Relaxed structures: Nb5Te4

Films of Nb5Te4 with (101) faces were cut to different thicknesses. Each has the bulk's composition, and bare surfaces. The in-plane lattice was held at the bulk's, and all atoms relaxed.

The (101) surface of Nb5Te4 (I4/m), 3.4 Å film, relaxed in r2SCAN:
9
Lattice="7.5688 -0.0052 0 -0.4497 7.5554 0 0 0 15.5898" pbc="T T F"
Te 7.071 3.33 5.944
Te 4.288 0.133 6.501
Nb 5.577 5.513 6.915
Nb 0.245 6.328 7.665
Nb 6.679 0.834 7.795
Nb 5.095 2.9 7.925
Nb 7.332 3.709 8.675
Te 1.502 1.539 9.088
Te 5.838 5.892 9.646

The (101) surface of Nb5Te4 (I4/m), 3.4 Å film, relaxed in PBEsol:
9
Lattice="7.4892 0 0 -0.4398 7.4763 0 0 0 15.5898" pbc="T T F"
Te 6.928 3.246 5.954
Te 4.194 0.133 6.593
Nb 5.488 5.441 6.948
Nb 0.264 6.27 7.629
Nb 6.61 0.829 7.795
Nb 5.026 2.865 7.96
Nb -0.198 3.694 8.642
Te 1.536 1.526 8.997
Te 5.851 5.889 9.636

The (101) surface of Nb5Te4 (I4/m), 6.8 Å film, relaxed in r2SCAN:
18
Lattice="7.5688 -0.0052 0 -0.4497 7.5554 0 0 0 19.0124" pbc="T T F"
Te 5.358 3.085 6.622
Nb 6.346 5.776 7.175
Te 3.812 6.906 7.184
Nb 0.988 7.427 7.154
Te 1.453 2.564 7.768
Nb 6.633 0.9 7.888
Nb 3.964 1.619 8.925
Nb 6.657 3.448 9.232
Te 0.58 5.823 9.266
Te 3.87 4.244 9.747
Nb 5.362 6.613 9.78
Nb 0.937 0.892 10.088
Nb 5.836 1.606 11.125
Te 2.998 7.503 11.245
Te 0.639 3.161 11.828
Nb 5.673 4.286 11.838
Nb 3.463 2.64 11.858
Te 6.661 6.976 12.39

The (101) surface of Nb5Te4 (I4/m), 6.8 Å film, relaxed in PBEsol:
18
Lattice="7.4892 0 0 -0.4398 7.4763 0 0 0 19.0124" pbc="T T F"
Te 5.272 3.011 6.668
Nb 6.314 5.681 7.207
Te 3.794 6.781 7.238
Nb 1.028 7.366 7.176
Te 1.426 2.565 7.785
Nb 6.586 0.863 7.909
Nb 3.902 1.577 8.908
Nb 6.579 3.446 9.208
Te 0.619 5.773 9.279
Te 3.792 4.191 9.734
Nb 5.32 6.518 9.805
Nb 0.948 0.911 10.105
Nb 5.753 1.626 11.104
Te 2.984 7.399 11.227
Nb 3.382 2.599 11.836
Te 0.617 3.183 11.775
Nb 5.585 4.284 11.806
Te 6.628 6.953 12.344

The (101) surface of Nb5Te4 (I4/m), 10.3 Å film, relaxed in r2SCAN:
27
Lattice="7.5688 -0.0052 0 -0.4497 7.5554 0 0 0 22.4351" pbc="T T F"
Te 5.506 3.131 6.332
Nb 6.439 5.745 6.916
Nb 1.069 7.33 6.932
Te 3.893 6.732 7.121
Nb 6.819 0.811 7.395
Te 1.73 2.441 7.622
Nb 4.479 1.634 8.602
Nb 6.835 3.151 8.946
Te 0.6 5.699 9.051
Nb 5.445 6.75 9.584
Nb 0.674 0.811 9.835
Te 4.355 4.01 10.178
Te 3.395 0.157 10.866
Nb 5.79 1.672 11.218
Te 0.616 3.192 11.569
Te 6.775 6.89 12.257
Nb 3.336 2.539 12.6
Nb 5.684 4.15 12.851
Te 2.961 5.206 13.384
Nb 4.745 0.194 13.489
Nb 7.1 1.711 13.833
Te 2.281 0.909 14.813
Nb 4.761 2.534 15.04
Te 7.237 4.168 15.314
Nb 2.492 3.575 15.503
Nb 4.69 5.155 15.519
Te 6.074 0.213 16.103

The (101) surface of Nb5Te4 (I4/m), 10.3 Å film, relaxed in PBEsol:
27
Lattice="7.4892 0 0 -0.4398 7.4763 0 0 0 22.4351" pbc="T T F"
Te 5.324 3.047 6.61
Nb 6.396 5.7 7.076
Nb 1.076 7.357 7.104
Te 3.84 6.63 7.381
Te 1.51 2.548 7.743
Nb 6.631 0.827 7.795
Nb 4.052 1.61 8.739
Nb 6.599 3.413 9.114
Te 0.646 5.72 9.163
Nb 5.374 6.481 9.852
Nb 0.859 0.885 10.025
Te 4.08 3.981 10.177
Te 3.387 0.032 10.922
Nb 5.73 1.659 11.218
Te 0.583 3.285 11.513
Te 6.94 6.812 12.258
Nb 3.112 2.432 12.41
Nb 5.646 4.313 12.583
Te 2.885 5.073 13.272
Nb 4.421 7.381 13.321
Nb -0.081 1.708 13.696
Nb 4.828 2.49 14.64
Te 2.461 0.769 14.692
Te 7.18 4.164 15.054
Nb 2.455 3.436 15.331
Nb 4.624 5.093 15.359
Te 6.136 0.27 15.825

The (101) surface of Nb5Te4 (I4/m), 13.7 Å film, relaxed in r2SCAN:
36
Lattice="7.5688 -0.0052 0 -0.4497 7.5554 0 0 0 25.8577" pbc="T T F"
Te 5.5 3.019 6.435
Nb 6.584 5.64 6.937
Nb 1.218 7.282 6.928
Te 4.029 6.679 7.053
Te 1.69 2.43 7.509
Nb 6.829 0.8 7.589
Nb 4.251 1.491 8.625
Nb 6.898 3.317 8.981
Te 0.82 5.65 9.018
Nb 5.597 6.441 9.51
Nb 0.998 0.734 9.772
Te 4.312 3.957 9.958
Nb 5.968 1.513 10.882
Te 3.154 7.381 10.863
Te 0.865 3.078 11.446
Te 6.867 6.824 12.126
Nb 3.685 2.384 12.251
Nb 5.904 4.039 12.354
Nb 4.786 0.144 13.504
Nb 7.005 1.799 13.607
Te 3.373 4.915 13.731
Te 2.256 1.11 14.411
Nb 4.722 2.67 14.976
Te 7.087 4.358 14.995
Te 6.378 0.226 15.9
Nb 2.123 3.455 16.086
Nb 4.643 5.298 16.348
Te 1.852 6.094 16.84
Nb 3.792 0.866 16.877
Nb 6.439 2.692 17.233
Te 1.431 1.758 18.348
Nb 3.861 3.383 18.269
Te 6.211 5.06 18.805
Nb 1.454 4.462 18.929
Nb 3.656 6.098 18.921
Te 5.19 1.164 19.423

The (101) surface of Nb5Te4 (I4/m), 13.7 Å film, relaxed in PBEsol:
36
Lattice="7.4892 0 0 -0.4398 7.4763 0 0 0 25.8577" pbc="T T F"
Te 5.426 2.966 6.62
Nb 6.518 5.614 7.031
Nb 1.233 7.276 7.051
Te 3.98 6.604 7.244
Te 1.632 2.472 7.666
Nb 6.766 0.776 7.776
Nb 4.111 1.486 8.786
Nb 6.777 3.353 9.111
Te 0.798 5.64 9.112
Nb 5.524 6.358 9.683
Nb 1.082 0.784 9.935
Te 4.174 3.966 9.989
Nb 5.894 1.514 11.001
Te 3.121 7.262 10.967
Te 0.821 3.13 11.498
Nb 3.502 2.363 12.169
Te 6.861 6.771 12.189
Nb 5.793 4.05 12.33
Nb 4.788 0.097 13.527
Nb 7.078 1.784 13.688
Te 3.279 4.852 13.669
Te 2.27 1.017 14.36
Nb 4.686 2.633 14.856
Te 7.02 4.362 14.891
Te 6.406 0.181 15.869
Nb 2.01 3.363 15.922
Nb 4.616 5.265 16.175
Nb 3.804 0.794 16.747
Te 1.853 5.983 16.746
Nb 6.469 2.661 17.072
Nb 3.814 3.371 18.082
Te 1.459 1.675 18.192
Te 6.16 5.019 18.613
Nb 1.418 4.347 18.807
Nb 3.622 6.009 18.827
Te 5.155 1.181 19.238
